Relaxed structures: HfTiZr2S8

In HfTiZr2S8, every Ti atom was replaced by V, Mo or W. Each began in the structure of HfTiZr2S8, and the atoms and the lattice relaxed within its symmetry.

HfTiZr2S8 (C2/m), relaxed in PBE (VASP):
{"group": "C2/m", "cell": {"a": 12.389, "b": 7.393, "c": 7.178, "beta": 123.77}, "sites": [["Hf", "2c", 0, 0, 0.5], ["S", "4i", 0.2389, 0, 0.2367], ["S", "4i", 0.2476, 0, 0.7481], ["S", "8j", 0.001, 0.2358, 0.759], ["Ti", "2a", 0, 0, 0], ["Zr", "4e", 0.25, 0.25, 0]]}
